Relaxed structures: ZrGaTl2

In ZrGaTl2, every Tl atom was replaced by Si, Ge, Cd or In. Each began in the structure of ZrGaTl2, and the atoms and the lattice relaxed within its symmetry.

ZrGaTl2 (I4/mmm), relaxed in TM (VASP):
{"group": "I4/mmm", "cell": {"a": 4.16, "c": 9.84}, "sites": [["Ga", "2b", 0, 0, 0.5], ["Tl", "4d", 0, 0.5, 0.25], ["Zr", "2a", 0, 0, 0]]}

ZrGaSi2 (I4/mmm), relaxed in PBEsol (our DFT code):
{"group": "I4/mmm", "cell": {"a": 3.871, "c": 8.453}, "sites": [["Ga", "2b", 0, 0, 0.5], ["Si", "4d", 0, 0.5, 0.25], ["Zr", "2a", 0, 0, 0]]}

ZrGaSi2 (I4/mmm), relaxed in TM (VASP):
{"group": "I4/mmm", "cell": {"a": 3.867, "c": 8.43}, "sites": [["Ga", "2b", 0, 0, 0.5], ["Si", "4d", 0, 0.5, 0.25], ["Zr", "2a", 0, 0, 0]]}

ZrGaSi2 (I4/mmm), relaxed in HSE06 (our DFT code):
{"group": "I4/mmm", "cell": {"a": 3.902, "c": 8.452}, "sites": [["Ga", "2b", 0, 0, 0.5], ["Si", "4d", 0, 0.5, 0.25], ["Zr", "2a", 0, 0, 0]]}

ZrGaGe2 (I4/mmm), relaxed in PBEsol (our DFT code):
{"group": "I4/mmm", "cell": {"a": 4.016, "c": 8.622}, "sites": [["Ga", "2b", 0, 0, 0.5], ["Ge", "4d", 0, 0.5, 0.25], ["Zr", "2a", 0, 0, 0]]}

ZrGaGe2 (I4/mmm), relaxed in TM (VASP):
{"group": "I4/mmm", "cell": {"a": 3.991, "c": 8.641}, "sites": [["Ga", "2b", 0, 0, 0.5], ["Ge", "4d", 0, 0.5, 0.25], ["Zr", "2a", 0, 0, 0]]}

ZrGaGe2 (I4/mmm), relaxed in HSE06 (our DFT code):
{"group": "I4/mmm", "cell": {"a": 3.999, "c": 8.843}, "sites": [["Ga", "2b", 0, 0, 0.5], ["Ge", "4d", 0, 0.5, 0.25], ["Zr", "2a", 0, 0, 0]]}

ZrGaCd2 (I4/mmm), unstable to distortion according to a learned potential, relaxed in PBEsol (our DFT code):
{"group": "I4/mmm", "cell": {"a": 4.06, "c": 9.505}, "sites": [["Cd", "4d", 0, 0.5, 0.25], ["Ga", "2b", 0, 0, 0.5], ["Zr", "2a", 0, 0, 0]]}

ZrGaCd2 (I4/mmm), unstable to distortion according to a learned potential, relaxed in HSE06 (our DFT code):
{"group": "I4/mmm", "cell": {"a": 4.064, "c": 9.943}, "sites": [["Cd", "4d", 0, 0.5, 0.25], ["Ga", "2b", 0, 0, 0.5], ["Zr", "2a", 0, 0, 0]]}

ZrGaIn2 (I4/mmm), relaxed in LDA (GPAW):
{"group": "I4/mmm", "cell": {"a": 4.028, "c": 9.554}, "sites": [["Ga", "2b", 0, 0, 0.5], ["In", "4d", 0, 0.5, 0.25], ["Zr", "2a", 0, 0, 0]]}

ZrGaCd2 (I4/mmm), held on the lattice of ZrGaTl2, relaxed in r2SCAN (our DFT code):
{"group": "I4/mmm", "cell": {"a": 4.176, "c": 10.043}, "sites": [["Cd", "4d", 0, 0.5, 0.25], ["Ga", "2b", 0, 0, 0.5], ["Zr", "2a", 0, 0, 0]]}

ZrGaCd2 (I4/mmm), held on the lattice of ZrGaTl2, relaxed in PBEsol (our DFT code):
{"group": "I4/mmm", "cell": {"a": 4.154, "c": 9.862}, "sites": [["Cd", "4d", 0, 0.5, 0.25], ["Ga", "2b", 0, 0, 0.5], ["Zr", "2a", 0, 0, 0]]}

ZrGaCd2 (I4/mmm), held on the lattice of ZrGaTl2, relaxed in TM (VASP):
{"group": "I4/mmm", "cell": {"a": 4.16, "c": 9.84}, "sites": [["Cd", "4d", 0, 0.5, 0.25], ["Ga", "2b", 0, 0, 0.5], ["Zr", "2a", 0, 0, 0]]}

ZrGaCd2 (I4/mmm), held on the lattice of ZrGaTl2, relaxed in HSE06 (our DFT code):
{"group": "I4/mmm", "cell": {"a": 4.181, "c": 9.953}, "sites": [["Cd", "4d", 0, 0.5, 0.25], ["Ga", "2b", 0, 0, 0.5], ["Zr", "2a", 0, 0, 0]]}
